Computed properties of HfZrGe2O8 (Pmm2)

HfZrGe2O8 was modelled from HfZrTi2O8 (Pmm2; itself made from ZrO2 by substitution) by replacing Ti by Ge.

PBEsol: plane-wave DFT (VASP), gave the structure

Computing times, on virtual CPUs of a shared server
Method | k-points | One run
PBEsol (VASP) | 9×9×3 | 5 min on 1 CPU
One run is the wall time to compute the 12-atom cell from scratch, at fixed geometry with those k-points, plus any analysis of its bands, orbitals and charges, which differs between methods.

A machine-learned potential finds that this structure, once disturbed, distorts and gains at least 134 meV per atom.

Property | PBEsol
Band gap (eV) | 1.16
Formation energy (eV/atom) | −2.459
Volume per atom (Å³) | 10.45
Harmonic-mean electron mass (m_e) | 0.269
Harmonic-mean hole mass (m_e) | 1.66

In PBEsol the gap is direct; the valence edge is mainly O p; the conduction edge is mainly Ge s and O p. The machine-learned potential MACE-MPA-0 has no result, as it relaxes the parent to another structure.

The crystal is orthorhombic (Pmm2). Its primitive cell in POSCAR format:
HfZrGe2O8
1.0
3.4892 0 0
0 3.3576 0
0 0 10.7023
O Ge Zr Hf
8 2 1 1
Direct
0 0.5 0.1566
0 0.5 0.4071
0.5 0 0.3466
0.5 0 0.0781
0 0.5 0.6702
0 0.5 0.9211
0.5 0 0.8278
0.5 0 0.5928
0 0 0.0018
0.5 0.5 0.7466
0.5 0.5 0.2476
0 0 0.5038

Hf has 8 O at 1.97 to 2.45 Å; Zr has 8 O at 1.99 to 2.47 Å; Ge has 4 O at 1.89 to 1.93 Å.